Relaxed structures: W3MoSi8

In W3MoSi8, every W atom was replaced by Ti or Nb. Each began in the structure of W3MoSi8, and the atoms and the lattice relaxed within its symmetry.

Ti3MoSi8 (P2/m), relaxed in PBE (GPAW):
{"group": "P2/m", "cell": {"a": 4.683, "b": 4.548, "c": 7.974, "beta": 91.76}, "sites": [["Mo", "1e", 0.5, 0.5, 0], ["Si", "2m", 0.2497, 0, 0.0841], ["Si", "2m", 0.2662, 0, 0.4116], ["Si", "2n", 0.0002, 0.5, 0.8342], ["Si", "2n", 0.4995, 0.5, 0.332], ["Ti", "1f", 0, 0.5, 0.5], ["Ti", "2m", 0.2478, 0, 0.7477]]}

Nb3MoSi8 (P2/m), held on the lattice of W3MoSi8, relaxed in PBE (GPAW):
{"group": "P2/m", "cell": {"a": 4.552, "b": 4.567, "c": 7.903, "beta": 90.22}, "sites": [["Mo", "1e", 0.5, 0.5, 0], ["Nb", "1f", 0, 0.5, 0.5], ["Nb", "2m", 0.248, 0, 0.2498], ["Si", "2m", 0.2511, 0, 0.9162], ["Si", "2m", 0.2534, 0, 0.5836], ["Si", "2n", 0.0006, 0.5, 0.836], ["Si", "2n", 0.4975, 0.5, 0.6689]]}
